Trigonal NbBSn2 from first principles

This crystal was built from VBGe2 (R3m; itself made from SiGe by substitution) by replacing V by Nb, then replacing Ge by Sn.

Method
We optimised the atoms and lattice with plane-wave PBEsol in VASP, keeping the symmetry. For comparison we relaxed it with the machine-learned potential PET-OMat-S.

Computing times, on virtual CPUs of a shared server
Method | k-points | One run
PBEsol (VASP) | 14×14×14 | 4.5 min on 1 CPU
PET-OMat-S | n/a | under 1 s on 1 CPU
One run is the wall time to compute the 4-atom cell from scratch, at fixed geometry with those k-points, plus any analysis of its bands, orbitals and charges, which differs between methods.

A machine-learned potential finds that this structure, once disturbed, distorts and gains at least 25 meV per atom. The density of states is a broadened average over interpolated bands, and can be 20% or more from the value at the Fermi level itself. The Fermi velocity is from interpolated bands, which at times puts it 10 to 20% too low.

Properties
Formation energy (eV/atom): PBEsol gives 0.140, PET-OMat-S gives 0.210
Volume per atom (Å³): PBEsol gives 18.56, PET-OMat-S gives 19.42
Density of states at E_F (states/eV per atom): PBEsol gives 0.48
Mean Fermi velocity (10⁵ m/s): PBEsol gives 4.9

It has no band gap in PBEsol, and the states at the Fermi level are mainly Nb d and Sn p.

Stability
At 0 K, PET-OMat-S finds almost no stiffness against one strain. In PBEsol it is unstable against its elements.

Structure
The crystal is trigonal (R3m). Its primitive cell in JSON:
{"lattice_angstrom": [[-1.649, 2.8562, 0.0], [1.649, 2.8562, 0.0], [-1.649, -0.9521, -7.879]], "species": ["B", "Nb", "Sn", "Sn"], "fractional": [[0.4278, 0.1444, 0.7165], [0.044, 0.912, 0.868], [0.6144, 0.7712, 0.1568], [0.1638, 0.6724, 0.5086]]}